Relaxed structures: ZnSe

Films of ZnSe with (110) faces were cut to different thicknesses. Each has the bulk's composition, and bare surfaces. The in-plane lattice was held at the bulk's, and all atoms relaxed.

The (110) surface of ZnSe (F-43m), 6.0 Å film, relaxed in PBEsol (VASP):
6
Lattice="5.638 0 0 0 3.9867 0 0 0 16.9871" pbc="T T F"
Se 4.212 0 6.346
Zn 3.05 1.993 6.927
Zn 5.397 0 8.494
Se 1.222 1.993 8.494
Zn 3.05 1.993 10.06
Se 4.212 0 10.641

The (110) surface of ZnSe (F-43m), 10.0 Å film, relaxed in PBEsol (VASP):
10
Lattice="5.638 0 0 0 3.9867 0 0 0 20.9741" pbc="T T F"
Se 4.252 0 6.333
Zn 3.132 1.993 6.986
Zn 5.505 0 8.412
Se 1.292 1.993 8.507
Se 4.155 0 10.487
Zn 2.721 1.993 10.487
Se 1.292 1.993 12.467
Zn 5.505 0 12.562
Zn 3.132 1.993 13.988
Se 4.252 0 14.641
